Crystal record: Ru2Co3Ni5 (P-6m2)

Ru2Co3Ni5 was derived from Ru2Co3Cu5 (P-6m2; itself made from Co by substitution) by replacing Cu by Ni.

Method
We optimised the atoms and lattice with plane-wave PBE in VASP, keeping the symmetry. For comparison we relaxed it with the machine-learned potential SevenNet-0.

Computing times, on virtual CPUs of a shared server
Method | k-points | One run
PBE (VASP) | 14×14×2 | 5.2 min on 8 CPUs
SevenNet-0 | n/a | under 1 s on 1 CPU
One run is the wall time to compute the 10-atom cell from scratch, at fixed geometry with those k-points, plus any analysis of its bands, orbitals and charges, which differs between methods.

The density of states is a broadened average over interpolated bands, and can be 20% or more from the value at the Fermi level itself. The spins were started parallel, and another order may lie lower.

Structure
The crystal is hexagonal (P-6m2). Its primitive cell in extended XYZ format, in Å:
10
Lattice="1.2877 0 2.2303 -2.5753 0 0 0 -20.2293 0" pbc="T T T"
Co -1.288 -16.075 0.743
Co -1.288 0 0.743
Co -1.288 -4.154 0.743
Ni 0 -6.123 1.487
Ni -1.288 -8.129 0.743
Ni 0 -10.115 1.487
Ni -1.288 -12.1 0.743
Ni 0 -14.106 1.487
Ru 0 -18.154 1.487
Ru 0 -2.076 1.487

Properties
Property | PBE | SevenNet-0
Formation energy (eV/atom) | 0.103 | 0.100
Spin moment per atom (μB) | 0.70 | n/a
Volume per atom (Å³) | 11.62 | 11.62
Bulk modulus (GPa) | n/a | 224
Density of states at E_F (states/eV per atom) | 1.57 | n/a

It has no band gap in PBE, and the states at the Fermi level are mainly Ni d and Co d.

Stability
At 0 K, SevenNet-0 finds no imaginary vibration at the zone centre. In PBE it is unstable against its elements.